Relaxed structures: TaWGe2Si2

Films of TaWGe2Si2 with (100) faces were cut to different thicknesses. Each has the bulk's composition, and bare surfaces. Indices refer to the conventional cell of the ordered crystal (C2/m). The in-plane lattice was held at the bulk's, and all atoms relaxed.

TaWGe2Si2 (C2/m), relaxed in PBE (GPAW):
{"group": "C2/m", "cell": {"a": 8.86, "b": 3.32, "c": 6.633, "beta": 111.99}, "sites": [["Ge", "4i", 0.1654, 0.5, 0.3318], ["Si", "4i", 0.164, 0.5, 0.8325], ["Ta", "2a", 0, 0, 0], ["W", "2c", 0, 0, 0.5]]}

The (100) surface of TaWGe2Si2 (C2/m), 4.1 Å film, relaxed in PBE (GPAW):
6
Lattice="3.3203 0 0 0 6.6326 0 0 0 15.7169" pbc="T T F"
Ge 0 3.187 6.305
Si 0 0.06 6.81
W 1.66 1.657 7.858
Ta 1.66 4.974 7.858
Si 0 3.254 8.907
Ge 0 0.128 9.412

The (100) surface of TaWGe2Si2 (C2/m), 8.2 Å film, relaxed in PBE (GPAW):
12
Lattice="3.3203 0 0 0 6.6326 0 0 0 19.8222" pbc="T T F"
Ge 0 3.179 6.437
Si 0 0.147 6.72
Ta 1.66 4.949 7.814
W 1.66 1.693 7.943
Si 0 3.359 9.195
Ge 0 6.586 9.245
Ge 1.66 1.702 10.577
Si 1.66 4.93 10.627
W 0 6.595 11.879
Ta 0 3.339 12.008
Si 1.66 1.508 13.102
Ge 1.66 5.11 13.385

The (100) surface of TaWGe2Si2 (C2/m), 12.3 Å film, relaxed in PBE (GPAW):
18
Lattice="3.3203 0 0 0 6.6326 0 0 0 23.9274" pbc="T T F"
Ge 0 3.184 6.46
Si 0 0.137 6.707
Ta 1.66 4.968 7.811
W 1.66 1.679 7.932
Si 0 3.343 9.176
Ge 0 6.602 9.25
Ge 1.66 1.671 10.615
Si 1.66 4.956 10.602
Ta 0 3.315 11.964
W 0 6.631 11.964
Si 1.66 1.673 13.325
Ge 1.66 4.958 13.313
Ge 0 0.028 14.677
Si 0 3.286 14.751
W 1.66 4.951 15.995
Ta 1.66 1.661 16.116
Si 0 6.493 17.22
Ge 0 3.446 17.468

The (100) surface of TaWGe2Si2 (C2/m), 16.4 Å film, relaxed in PBE (GPAW):
24
Lattice="3.3203 0 0 0 6.6326 0 0 0 28.0327" pbc="T T F"
Ge 0 3.182 6.459
Si 0 0.14 6.704
Ta 1.66 4.968 7.813
W 1.66 1.676 7.93
Si 0 3.343 9.178
Ge 0 6.601 9.253
Ge 1.66 1.67 10.616
Si 1.66 4.952 10.603
Ta 0 3.32 11.962
W 0 6.624 11.958
Si 1.66 1.654 13.306
Ge 1.66 4.966 13.318
Ge 0 0.004 14.715
Si 0 3.316 14.727
Ta 1.66 1.65 16.07
W 1.66 4.979 16.074
Si 0 0.018 17.43
Ge 0 3.3 17.416
Ge 1.66 5.002 18.779
Si 1.66 1.627 18.855
W 0 3.294 20.103
Ta 0 0.002 20.22
Si 1.66 4.83 21.329
Ge 1.66 1.788 21.573
